Relaxed structures: Zn2AsF

In Zn2AsF at 10 GPa, every Zn atom was replaced by Mg, Cd or Hg. Each began in the structure of Zn2AsF, and the atoms and the lattice relaxed at 10 GPa within its symmetry.

Mg2AsF (R-3m), at 10 GPa, relaxed in PBEsol:
{"group": "R-3m", "cell": {"a": 4.691, "c": 9.075}, "sites": [["As", "3a", 0, 0, 0], ["F", "3b", 0, 0, 0.5], ["Mg", "6c", 0, 0, 0.28]]}

Cd2AsF (R-3m), at 10 GPa, relaxed in PBEsol:
{"group": "R-3m", "cell": {"a": 4.557, "c": 10.387}, "sites": [["As", "3a", 0, 0, 0], ["Cd", "6c", 0, 0, 0.2581], ["F", "3b", 0, 0, 0.5]]}

Hg2AsF (R3m), at 10 GPa, relaxed in PBEsol:
{"group": "R3m", "cell": {"a": 4.623, "c": 10.538}, "sites": [["As", "3a", 0, 0, 0.8134], ["F", "3a", 0, 0, 0.3119], ["Hg", "3a", 0, 0, 0.0701], ["Hg", "3a", 0, 0, 0.5546]]}
